Relaxed structures: LaYBiTe

In LaYBiTe, a fraction x of the Te atoms was replaced by Se. Every composition used one cell of 12 atoms with 3 of these sites, and the atoms and the lattice relaxed.

LaYBiTe (Cm), relaxed in r2SCAN (our DFT code):
{"group": "Cm", "cell": {"a": 7.872, "b": 4.535, "c": 7.84, "beta": 109.52}, "sites": [["Bi", "2a", 0.2455, 0, 0.7367], ["La", "2a", 0.4994, 0.5, 0.998], ["Te", "2a", 0.2555, 0.5, 0.2665], ["Y", "2a", 0.0012, 0.5, 0.5037]]}

LaYBiTe (Cm), relaxed in PBEsol (our DFT code):
{"group": "Cm", "cell": {"a": 7.767, "b": 4.472, "c": 7.709, "beta": 109.57}, "sites": [["Bi", "2a", 0.2457, 0, 0.7372], ["La", "2a", 0.0002, 0, 0.0005], ["Te", "2a", 0.2554, 0.5, 0.2662], ["Y", "2a", 0.0003, 0.5, 0.5009]]}

LaYBiTe (Cm), relaxed in SOGGA (VASP):
{"group": "Cm", "cell": {"a": 7.738, "b": 4.453, "c": 7.67, "beta": 109.58}, "sites": [["Bi", "2a", 0.2457, 0, 0.7374], ["La", "2a", 0.0004, 0, 0.0011], ["Te", "2a", 0.2554, 0.5, 0.266], ["Y", "2a", 0.0001, 0.5, 0.5004]]}

LaYBiTe (Cm), relaxed in r2SCAN+D3(BJ)-ATM (our DFT code):
{"group": "Cm", "cell": {"a": 7.838, "b": 4.513, "c": 7.803, "beta": 109.52}, "sites": [["Bi", "2a", 0.2455, 0, 0.7367], ["La", "2a", 0.4995, 0.5, 0.9983], ["Te", "2a", 0.2555, 0.5, 0.2666], ["Y", "2a", 0.001, 0.5, 0.5033]]}

LaYBiTe (Cm), relaxed in HSE06 (our DFT code):
{"group": "Cm", "cell": {"a": 7.841, "b": 4.514, "c": 7.802, "beta": 109.53}, "sites": [["Bi", "2a", 0.2454, 0, 0.7364], ["La", "2a", 0.4995, 0.5, 0.9982], ["Te", "2a", 0.2556, 0.5, 0.2666], ["Y", "2a", 0.0011, 0.5, 0.5035]]}

La3Y3Bi3Te2Se (Cm), relaxed in PBEsol (our DFT code):
{"group": "Cm", "cell": {"a": 7.701, "b": 13.282, "c": 7.627, "beta": 109.6}, "sites": [["Bi", "2a", 0.2526, 0.5, 0.2629], ["Bi", "4b", 0.2553, 0.1724, 0.2628], ["La", "2a", 0.0096, 0, 0.998], ["La", "4b", 0.4912, 0.1617, 0.9901], ["Se", "2a", 0.2445, 0, 0.7348], ["Te", "4b", 0.2444, 0.335, 0.7326], ["Y", "2a", 0.4849, 0, 0.5023], ["Y", "4b", 0.0109, 0.1592, 0.5083]]}

La3Y3Bi3Te2Se (Cm), relaxed in SOGGA (VASP):
{"group": "Cm", "cell": {"a": 7.673, "b": 13.226, "c": 7.588, "beta": 109.6}, "sites": [["Bi", "2a", 0.2478, 0, 0.7372], ["Bi", "4b", 0.2446, 0.3271, 0.7374], ["La", "2a", 0.4903, 0.5, 0.0019], ["La", "4b", 0.0092, 0.3383, 0.0108], ["Se", "2a", 0.2554, 0.5, 0.2647], ["Te", "4b", 0.2555, 0.1648, 0.2675], ["Y", "2a", 0.0156, 0.5, 0.4975], ["Y", "4b", 0.4885, 0.3409, 0.4909]]}

La3Y3Bi3Te2Se (Cm), relaxed in r2SCAN+D3(BJ)-ATM (our DFT code):
{"group": "Cm", "cell": {"a": 7.771, "b": 13.41, "c": 7.716, "beta": 109.58}, "sites": [["Bi", "2a", 0.2533, 0.5, 0.2633], ["Bi", "4b", 0.2551, 0.1716, 0.2634], ["La", "2a", 0.0097, 0, 0.9992], ["La", "4b", 0.4924, 0.1618, 0.9932], ["Se", "2a", 0.2443, 0, 0.7333], ["Te", "4b", 0.2443, 0.3346, 0.7327], ["Y", "2a", 0.4858, 0, 0.5003], ["Y", "4b", 0.0092, 0.1598, 0.5055]]}

La3Y3Bi3Te2Se (Cm), relaxed in HSE06 (our DFT code):
{"group": "Cm", "cell": {"a": 7.778, "b": 13.416, "c": 7.711, "beta": 109.61}, "sites": [["Bi", "2a", 0.2469, 0, 0.7364], ["Bi", "4b", 0.2446, 0.3282, 0.7364], ["La", "2a", 0.49, 0.5, 0.0003], ["La", "4b", 0.0078, 0.3383, 0.0071], ["Se", "2a", 0.2557, 0.5, 0.2662], ["Te", "4b", 0.2557, 0.1652, 0.2676], ["Y", "2a", 0.0149, 0.5, 0.5001], ["Y", "4b", 0.4905, 0.3405, 0.4946]]}

La3Y3Bi3TeSe2 (Cm), relaxed in PBEsol (our DFT code):
{"group": "Cm", "cell": {"a": 7.608, "b": 13.138, "c": 7.568, "beta": 109.55}, "sites": [["Bi", "2a", 0.41, 0.5, 0.7372], ["Bi", "4b", 0.4135, 0.161, 0.7372], ["La", "2a", 0.183, 0.5, 0.0195], ["La", "4b", 0.1657, 0.1714, 0.011], ["Se", "4b", 0.4224, 0.332, 0.2659], ["Te", "2a", 0.4222, 0, 0.269], ["Y", "2a", 0.1459, 0, 0.4832], ["Y", "4b", 0.1703, 0.3261, 0.4887]]}

La3Y3Bi3TeSe2 (Cm), relaxed in r2SCAN+D3(BJ)-ATM (our DFT code):
{"group": "Cm", "cell": {"a": 7.683, "b": 13.269, "c": 7.646, "beta": 109.56}, "sites": [["Bi", "2a", 0.4106, 0.5, 0.7365], ["Bi", "4b", 0.4129, 0.1618, 0.7367], ["La", "2a", 0.1816, 0.5, 0.0157], ["La", "4b", 0.1652, 0.1712, 0.0092], ["Se", "4b", 0.4225, 0.3322, 0.2669], ["Te", "2a", 0.4224, 0, 0.2683], ["Y", "2a", 0.1486, 0, 0.4863], ["Y", "4b", 0.1702, 0.3267, 0.4911]]}

La3Y3Bi3TeSe2 (Cm), relaxed in HSE06 (our DFT code):
{"group": "Cm", "cell": {"a": 7.689, "b": 13.277, "c": 7.644, "beta": 109.59}, "sites": [["Bi", "2a", 0.4101, 0.5, 0.7364], ["Bi", "4b", 0.4131, 0.1616, 0.7364], ["La", "2a", 0.1816, 0.5, 0.0163], ["La", "4b", 0.1652, 0.1713, 0.0089], ["Se", "4b", 0.4225, 0.3322, 0.2666], ["Te", "2a", 0.4224, 0, 0.2689], ["Y", "2a", 0.1481, 0, 0.4864], ["Y", "4b", 0.1705, 0.3265, 0.4913]]}

LaYBiSe (Cm), relaxed in r2SCAN (our DFT code):
{"group": "Cm", "cell": {"a": 7.621, "b": 4.395, "c": 7.613, "beta": 109.51}, "sites": [["Bi", "2a", 0.2545, 0.5, 0.2635], ["La", "2a", 0.4942, 0.5, 0.9827], ["Se", "2a", 0.2442, 0, 0.7327], ["Y", "2a", 0.0054, 0.5, 0.5163]]}

LaYBiSe (Cm), relaxed in PBEsol (our DFT code):
{"group": "Cm", "cell": {"a": 7.508, "b": 4.33, "c": 7.515, "beta": 109.46}, "sites": [["Bi", "2a", 0.2543, 0.5, 0.2628], ["La", "2a", 0.4933, 0.5, 0.9799], ["Se", "2a", 0.2444, 0, 0.7332], ["Y", "2a", 0.0064, 0.5, 0.5193]]}

LaYBiSe (Cm), relaxed in SOGGA (VASP):
{"group": "Cm", "cell": {"a": 7.476, "b": 4.311, "c": 7.486, "beta": 109.46}, "sites": [["Bi", "2a", 0.2543, 0.5, 0.2627], ["La", "2a", 0.4931, 0.5, 0.9792], ["Se", "2a", 0.2444, 0, 0.7333], ["Y", "2a", 0.0066, 0.5, 0.52]]}

LaYBiSe (Cm), relaxed in r2SCAN+D3(BJ)-ATM (our DFT code):
{"group": "Cm", "cell": {"a": 7.586, "b": 4.375, "c": 7.58, "beta": 109.5}, "sites": [["Bi", "2a", 0.2455, 0, 0.7365], ["La", "2a", 0.0059, 0, 0.0176], ["Se", "2a", 0.2558, 0.5, 0.2673], ["Y", "2a", 0.4945, 0, 0.4833]]}

LaYBiSe (Cm), relaxed in HSE06 (our DFT code):
{"group": "Cm", "cell": {"a": 7.592, "b": 4.378, "c": 7.582, "beta": 109.52}, "sites": [["Bi", "2a", 0.2545, 0.5, 0.2636], ["La", "2a", 0.4942, 0.5, 0.9824], ["Se", "2a", 0.2442, 0, 0.7327], ["Y", "2a", 0.0054, 0.5, 0.5165]]}
